Relaxed structures: Ag2Se

Biaxial strain was applied to Ag2Se in the (001) plane. Positive strain is tensile. The atoms and the rest of the lattice relaxed, so that the only stress is the imposed one.

Ag2Se (Fm-3m), -2.4% biaxial strain in the (001) plane, relaxed in PBE (GPAW):
{"group": "I4/mmm", "cell": {"a": 4.445, "c": 6.738}, "sites": [["Ag", "4d", 0, 0.5, 0.25], ["Se", "2a", 0, 0, 0]]}

Ag2Se (Fm-3m), -1.2% biaxial strain in the (001) plane, relaxed in PBE (GPAW):
{"group": "I4/mmm", "cell": {"a": 4.5, "c": 6.59}, "sites": [["Ag", "4d", 0, 0.5, 0.25], ["Se", "2a", 0, 0, 0]]}

Ag2Se (Fm-3m), +1.2% biaxial strain in the (001) plane, relaxed in PBE (GPAW):
{"group": "I4/mmm", "cell": {"a": 4.609, "c": 6.299}, "sites": [["Ag", "4d", 0, 0.5, 0.25], ["Se", "2a", 0, 0, 0]]}

Ag2Se (Fm-3m), +2.4% biaxial strain in the (001) plane, relaxed in PBE (GPAW):
{"group": "I4/mmm", "cell": {"a": 4.664, "c": 6.172}, "sites": [["Ag", "4d", 0, 0.5, 0.25], ["Se", "2a", 0, 0, 0]]}

Ag2Se (Fm-3m), +2.4% biaxial strain in the (001) plane, other dimensions held, relaxed in PBE (GPAW):
{"group": "I4/mmm", "cell": {"a": 4.664, "c": 6.441}, "sites": [["Ag", "4d", 0, 0.5, 0.25], ["Se", "2a", 0, 0, 0]]}
